Relaxed structures: ScRu

In ScRu, every Sc atom was replaced by Si, Ti or Hf. Each began in the structure of ScRu, and the atoms and the lattice relaxed within its symmetry.

ScRu (Pm-3m), relaxed in revTPSS (VASP):
{"group": "Pm-3m", "cell": {"a": 3.183}, "sites": [["Ru", "1a", 0, 0, 0], ["Sc", "1b", 0.5, 0.5, 0.5]]}

HfRu (Pm-3m), relaxed in revTPSS (VASP):
{"group": "Pm-3m", "cell": {"a": 3.21}, "sites": [["Hf", "1b", 0.5, 0.5, 0.5], ["Ru", "1a", 0, 0, 0]]}

TiRu (Pm-3m), held on the lattice of ScRu, relaxed in PBE (Quantum ESPRESSO):
{"group": "Pm-3m", "cell": {"a": 3.211}, "sites": [["Ru", "1a", 0, 0, 0], ["Ti", "1b", 0.5, 0.5, 0.5]]}

TiRu (Pm-3m), held on the lattice of ScRu, relaxed in PBEsol (VASP):
{"group": "Pm-3m", "cell": {"a": 3.169}, "sites": [["Ru", "1a", 0, 0, 0], ["Ti", "1b", 0.5, 0.5, 0.5]]}

TiRu (Pm-3m), held on the lattice of ScRu, relaxed in revTPSS (VASP):
{"group": "Pm-3m", "cell": {"a": 3.183}, "sites": [["Ru", "1a", 0, 0, 0], ["Ti", "1b", 0.5, 0.5, 0.5]]}
